Relaxed structures: Co6TaGeSi

In Co6TaGeSi, the spins of the Co atoms were started parallel, alternating in sign from one plane of Co to the next, or absent. Indices refer to the conventional cell of the ordered crystal (P-6). The atoms, the lattice and the sizes of the moments relaxed in each state.

Co6TaGeSi (P-6), spins ferromagnetic, relaxed in PBEsol (VASP):
{"group": "P-6", "cell": {"a": 6.703, "c": 2.647}, "sites": [["Co", "3j", 0.2956, 0.0032, 0], ["Co", "3k", 0.3839, 0.364, 0.5], ["Ge", "1b", 0, 0, 0.5], ["Si", "1e", "2/3", "1/3", 0], ["Ta", "1c", "1/3", "2/3", 0]]}

Co6TaGeSi (P-6), spins alternating (0001) planes, relaxed in PBEsol (VASP):
{"group": "P-6", "cell": {"a": 6.695, "c": 2.643}, "sites": [["Co", "3j", 0.3724, 0.3313, 0], ["Co", "3k", 0.0313, 0.3132, 0.5], ["Ge", "1f", "2/3", "1/3", 0.5], ["Si", "1a", 0, 0, 0], ["Ta", "1c", "1/3", "2/3", 0]]}

Co6TaGeSi (P-6), no spin, relaxed in PBEsol (VASP):
{"group": "P-6", "cell": {"a": 6.695, "c": 2.643}, "sites": [["Co", "3j", 0.2943, 0.0021, 0], ["Co", "3k", 0.3847, 0.3646, 0.5], ["Ge", "1b", 0, 0, 0.5], ["Si", "1e", "2/3", "1/3", 0], ["Ta", "1c", "1/3", "2/3", 0]]}
